Computed properties of ScAl4B3N8 (P3m1)

ScAl4B3N8 was modelled from GaAl4B3N8 (P3m1; itself made from BN by substitution) by replacing Ga by Sc.

The geometry is from r2SCAN+D3(BJ) (VASP, 520 eV cutoff) under symmetry constraints.

Computing times, on virtual CPUs of a shared Intel Xeon server
Method | k-points | One run
r2SCAN+D3(BJ) (VASP) | 13×13×1 | 3.4 min on 1 CPU
r2SCAN-L (VASP) | 13×13×1 | 2.5 min on 1 CPU
r2SCAN (VASP) | 13×13×1 | 7.3 min on 1 CPU
One run is the wall time to compute the 16-atom cell from scratch, at fixed geometry with those k-points, plus any analysis of its bands, orbitals and charges, which differs between methods.

An atom moved by 1.1 Å as the cell relaxed, so its bonds may not be those that it was built with. The cell's proportions changed by 29% as it relaxed. A machine-learned potential finds that this structure, once disturbed, distorts and gains at least 542 meV per atom. The density of states is a broadened average over interpolated bands, and can be 20% or more from the value at the Fermi level itself.

Trigonal, P3m1 (No. 156), with a = 2.726 Å, c = 19.912 Å
B 1a (0, 0, 0.1678), 1a (0, 0, 0.9280), 1a (0, 0, 0.8270)
N 1c (2/3, 1/3, 0.1190), 1b (1/3, 2/3, 0.2159), 1c (2/3, 1/3, 0.3369), 1b (1/3, 2/3, 0.4579), 1c (2/3, 1/3, 0.5788), 1b (1/3, 2/3, 0.7003), 1c (2/3, 1/3, 0.8227), 1b (1/3, 2/3, 0.9520)
Al 1a (0, 0, 0.4000), 1a (0, 0, 0.2788), 1a (0, 0, 0.6451), 1a (0, 0, 0.5214)
Sc 1a (0, 0, 0.0484)

Property | r2SCAN+D3(BJ)
Formation energy (eV/atom) | −0.664
Volume per atom (Å³) | 8.01
Density of states within 0.4 eV of E_F (states/eV per atom) | 0.24

It has no band gap in r2SCAN+D3(BJ), and the states at the Fermi level are mainly N p and Sc d.